Relaxed structures: Zr3O

In Zr3O, a fraction x of the O atoms was replaced by N. Every composition used one cell of 16 atoms with 4 of these sites, and the atoms and the lattice relaxed.

Zr3O (P-31c), relaxed in vdW-DF3-opt1 (Quantum ESPRESSO):
{"group": "P-31c", "cell": {"a": 5.628, "c": 10.263}, "sites": [["O", "2a", 0, 0, 0.25], ["O", "2c", "1/3", "2/3", 0.25], ["Zr", "12i", 0.0048, 0.3339, 0.1217]]}

Zr12O3N (P312), relaxed in PBEsol (Quantum ESPRESSO):
{"group": "P312", "cell": {"a": 5.628, "c": 10.227}, "sites": [["N", "1a", 0, 0, 0], ["O", "1b", 0, 0, 0.5], ["O", "1c", "1/3", "2/3", 0], ["O", "1f", "2/3", "1/3", 0.5], ["Zr", "6l", 0.0062, 0.3303, 0.8734], ["Zr", "6l", 0.3339, 0.0053, 0.3726]]}

Zr12O3N (P312), relaxed in vdW-DF3-opt1 (Quantum ESPRESSO):
{"group": "P312", "cell": {"a": 5.637, "c": 10.255}, "sites": [["N", "1a", 0, 0, 0], ["O", "1b", 0, 0, 0.5], ["O", "1c", "1/3", "2/3", 0], ["O", "1f", "2/3", "1/3", 0.5], ["Zr", "6l", 0.0056, 0.3303, 0.8728], ["Zr", "6l", 0.3338, 0.0047, 0.372]]}

Zr6ON (P312), relaxed in PBEsol (Quantum ESPRESSO):
{"group": "P312", "cell": {"a": 5.638, "c": 10.236}, "sites": [["N", "1b", 0, 0, 0.5], ["N", "1c", "1/3", "2/3", 0], ["O", "1a", 0, 0, 0], ["O", "1f", "2/3", "1/3", 0.5], ["Zr", "6l", 0.0094, 0.3372, 0.8744], ["Zr", "6l", 0.33, 0.0059, 0.3744]]}

Zr6ON (P312), relaxed in vdW-DF3-opt1 (Quantum ESPRESSO):
{"group": "P312", "cell": {"a": 5.648, "c": 10.261}, "sites": [["N", "1b", 0, 0, 0.5], ["N", "1c", "1/3", "2/3", 0], ["O", "1a", 0, 0, 0], ["O", "1f", "2/3", "1/3", 0.5], ["Zr", "6l", 0.0087, 0.337, 0.8737], ["Zr", "6l", 0.33, 0.0053, 0.3737]]}

Zr12ON3 (P312), relaxed in PBEsol (Quantum ESPRESSO):
{"group": "P312", "cell": {"a": 5.652, "c": 10.25}, "sites": [["N", "1a", 0, 0, 0], ["N", "1c", "1/3", "2/3", 0], ["N", "1f", "2/3", "1/3", 0.5], ["O", "1b", 0, 0, 0.5], ["Zr", "6l", 0.0103, 0.3334, 0.8765], ["Zr", "6l", 0.337, 0.0095, 0.3759]]}

Zr12ON3 (P312), relaxed in vdW-DF3-opt1 (Quantum ESPRESSO):
{"group": "P312", "cell": {"a": 5.661, "c": 10.272}, "sites": [["N", "1a", 0, 0, 0], ["N", "1c", "1/3", "2/3", 0], ["N", "1f", "2/3", "1/3", 0.5], ["O", "1b", 0, 0, 0.5], ["Zr", "6l", 0.0096, 0.3334, 0.8759], ["Zr", "6l", 0.3369, 0.0087, 0.3752]]}

Zr3N (P-31c), relaxed in r2SCAN (VASP):
{"group": "P-31c", "cell": {"a": 5.729, "c": 10.367}, "sites": [["N", "2a", 0, 0, 0.25], ["N", "2c", "1/3", "2/3", 0.25], ["Zr", "12i", 0.0113, 0.3333, 0.1277]]}

Zr3N (P-31c), relaxed in PBEsol (Quantum ESPRESSO):
{"group": "P-31c", "cell": {"a": 5.666, "c": 10.259}, "sites": [["N", "2a", 0, 0, 0.25], ["N", "2c", "1/3", "2/3", 0.25], ["Zr", "12i", 0.0103, 0.3333, 0.128]]}

Zr3N (P-31c), relaxed in vdW-DF3-opt1 (Quantum ESPRESSO):
{"group": "P-31c", "cell": {"a": 5.676, "c": 10.277}, "sites": [["N", "2a", 0, 0, 0.25], ["N", "2c", "1/3", "2/3", 0.25], ["Zr", "12i", 0.0096, 0.3333, 0.1273]]}
